Trigonal TiMo2NbCo8 from first principles

TiMo2NbCo8 was built from TiTa2NbCo8 (P3m1; itself made from NbCo2 by substitution) by replacing Ta by Mo.

Method
The geometry is from PBEsol (420 eV cutoff) under symmetry constraints. Single-point runs followed with r2SCAN. Values from the machine-learned potential SevenNet-l3i5 follow a separate relaxation.

Computing times, on virtual CPUs of a shared Intel Xeon (Granite Rapids) server
Method | k-points | One run
PBEsol | 7×7×4 | 1.8 min on 8 CPUs
r2SCAN | 7×7×4 | 3.4 min on 2 CPUs
SevenNet-l3i5 | n/a | under 1 s on 1 CPU
One run is the wall time to compute the 12-atom cell from scratch, at fixed geometry with those k-points, plus any analysis of its bands, orbitals and charges, which differs between methods.

The density of states is a broadened average over interpolated bands, and can be 20% or more from the value at the Fermi level itself. In a related crystal, the spin moment per atom still moved on a denser k-mesh. The spins were started parallel, and another order may lie lower.

Properties
Property | Method and value
Formation energy (eV/atom) | PBEsol gives −0.131, SevenNet-l3i5 gives −0.201
Spin moment per atom (μB) | PBEsol gives 0.09, r2SCAN gives 1.19
Volume per atom (Å³) | PBEsol gives 11.78, SevenNet-l3i5 gives 12.31
Bulk modulus (GPa) | SevenNet-l3i5 gives 233
Density of states within 0.4 eV of E_F (states/eV per atom) | PBEsol gives 1.54, r2SCAN gives 1.07

It has no band gap in PBEsol, and the states at the Fermi level are mainly Co d.

Stability
At 0 K, SevenNet-l3i5 finds no imaginary vibration in a supercell of 48 atoms.

Structure
data_TiMo2NbCo8
_symmetry_space_group_name_H-M 'P3m1'
_symmetry_Int_Tables_number 156
_cell_length_a 4.646
_cell_length_b 4.646
_cell_length_c 7.561
_cell_angle_alpha 90
_cell_angle_beta 90
_cell_angle_gamma 120
loop_
_atom_site_label
_atom_site_fract_x
_atom_site_fract_y
_atom_site_fract_z
Ti1 0 0 0.5644
Co1 0.3333 0.6667 0.5013
Co2 0.3333 0.6667 0.0009
Co3 0.5018 0.0036 0.7496
Co4 0.1645 0.3289 0.2527
Nb1 0.6667 0.3333 0.0672
Mo1 0.6667 0.3333 0.4327
Mo2 0 0 0.9266